Crystal record: LiCoSn4 (I4/mcm)

The starting structure is that of LiIrSn4 (I4/mcm), with Ir replaced by Co.

VASP relaxed the atoms and the lattice in PBE, with PBE PAW potentials (Li_sv, Co, Sn_d), a 520 eV cutoff, Gaussian smearing of 0.1 eV and 6×6×6 k-points along the computed cell's own vectors. The spins are collinear and spin–orbit coupling is left out, so no moment has an orbital part. An atom's moment is the part within a sphere round it, so the atoms' moments needn't add up to the cell's.

Computing times, on virtual CPUs of a shared Intel Xeon server
Method | k-points | Work | Runs | Total CPU time
PBE (VASP) | 6×6×6 | 1 cell of 12 atoms, relaxed | 5 | 2.8 h
A total includes any relaxation, mostly from another method's geometry, and further runs for band edges, spin states, other properties or references, whose cells and meshes can differ.

The PBE formation energy is against the pure elements, each relaxed by the same method, and has no fitted corrections. In a test on known compounds, such values lay typically 0.05 eV per atom from measured enthalpies, and over 0.18 in one case of ten. It doesn't show whether the crystal is stable against other compounds.

The crystal is tetragonal (I4/mcm). Its 12-atom cell in fractional coordinates:
a, b, c = 7.418, 7.418, 7.418 Å; α, β, γ = 127.76°, 127.76°, 77.02°
Li 0 0 0
Li 0.5 0.5 0
Co 0.25 0.25 0
Co 0.75 0.75 0
Sn 0.1981 0.0271 0.5
Sn 0.0271 0.5271 0.8289
Sn 0.6981 0.1981 0.1711
Sn 0.3019 0.8019 0.8289
Sn 0.9729 0.4729 0.1711
Sn 0.8019 0.9729 0.5
Sn 0.4729 0.3019 0.5
Sn 0.5271 0.6981 0.5

Spin moments in μB, in the same order of atoms:
PBE: 0.00 0.00 0.00 0.00 0.00 0.00 0.00 0.00 0.00 0.00 0.00 0.00

Property | Method and value
Net spin moment of the 12-atom cell | PBE gives 0.00 μB
Formation energy | PBE gives −0.147 eV/atom
Volume | PBE gives 20.64 Å³ per atom

In PBE the state given has no atom with a moment of 0.1 μB or more, and no gap or one of under 0.1 eV. Its spins started with sizes of 2.5 μB on Co. The crystal was first relaxed from a start with parallel spins, and two other patterns of signs were then tried at that geometry. Both ended with much the same moments as the first. An order that wasn't tried may lie lower. The relaxation kept the symmetry of the atoms and their starting spins. Any distortions of under 0.02 Å were then averaged out.